Relaxed structures: Cd2ZnS2Se

In Cd2ZnS2Se, every Zn atom was replaced by Mg or Hg. Each began in the structure of Cd2ZnS2Se, and the atoms and the lattice relaxed within its symmetry.

Cd2ZnS2Se (I-4m2), relaxed in PBEsol (VASP):
{"group": "I-4m2", "cell": {"a": 4.049, "c": 17.454}, "sites": [["Cd", "4e", 0, 0, 0.3442], ["S", "4f", 0, 0.5, 0.0696], ["Se", "2d", 0, 0.5, 0.75], ["Zn", "2a", 0, 0, 0]]}
